Trigonal VPt3Te8 from first principles

VPt3Te8 was built from PtTe2 (P-3m1) by replacing 25% of the Pt by V in an ordered pattern.

How was it computed?
The geometry is from r2SCAN (500 eV cutoff) under symmetry constraints. Values from the hybrid HSE06 and PBEsol follow a separate relaxation.

Computing times, on virtual CPUs of a shared AMD EPYC server
Method | k-points | One run
r2SCAN | 7×5×5 | 91 s on 2 CPUs
PBEsol | 7×5×5 | 2.3 min on 1 CPU
HSE06 | 7×5×5 | 97 s on 16 CPUs
PBEsol+DMFT (w2dynamics) | 6×6×6 | not given
One run is the wall time to compute the 12-atom cell from scratch, at fixed geometry with those k-points, plus any analysis of its bands, orbitals and charges, which differs between methods. DMFT's k-points and times are for primitive cells, which can have fewer atoms, and one run covers its bands and all the iterations of its loop.

r2SCAN tends to overstate a metal's moments. HSE06 tends to make a metal's bands too wide and its moments too large, so a GGA is often nearer to measurement. Bulk VPt3Te8 was computed with parallel spins. At its relaxed geometry under PBEsol, the lower of two antiparallel starts ends within 15 meV per magnetic atom, so the true order is left open.

Where are the atoms?
The crystal is trigonal (P-3m1). Its primitive cell in extended XYZ format, in Å:
12
Lattice="0 0 5.6121 8.0525 0 0 -4.0262 6.9736 0" pbc="T T T"
Te 0 2.355 1.428
Te -1.987 5.796 1.428
Te 4.026 2.325 1.339
Te 1.987 5.796 1.428
Te 2.039 1.177 4.184
Te 0 4.649 4.274
Te 6.013 1.177 4.184
Te 4.026 4.619 4.184
V 0 0 0
Pt -2.013 3.487 0
Pt 4.026 0 0
Pt 2.013 3.487 0

What does the calculation predict?
Property | Method and value
Formation energy (eV/atom) | r2SCAN gives −0.421, PBEsol gives −0.346
Spin moment per atom (μB) | r2SCAN gives 0.18, HSE06 gives 0.24, PBEsol gives 0.17
Volume per atom (Å³) | r2SCAN gives 26.26, PBEsol gives 24.65
Bulk modulus (GPa) | PBEsol gives 59

It has no band gap in r2SCAN, and the states at the Fermi level are mainly Te p and V d. It has none in HSE06 either. The machine-learned potential SevenNet-l3i5 disagrees on the bulk modulus, giving 33 GPa. Dynamical mean-field theory (PBEsol+DMFT in w2dynamics; U = 4.9 eV and J = 0.64 eV on V d; a static U of 2 eV on Te p) describes the paramagnet at 600 K. Such results depend on U and J, and some true Mott insulators stay metals. The paramagnet is a metal whose carriers scatter strongly off the large moments of V, so no mass enhancement is given. It has unscreened d moments of up to 2.6 μB.

What is known of its stability?
At 0 K, r2SCAN finds no imaginary vibration at the zone centre.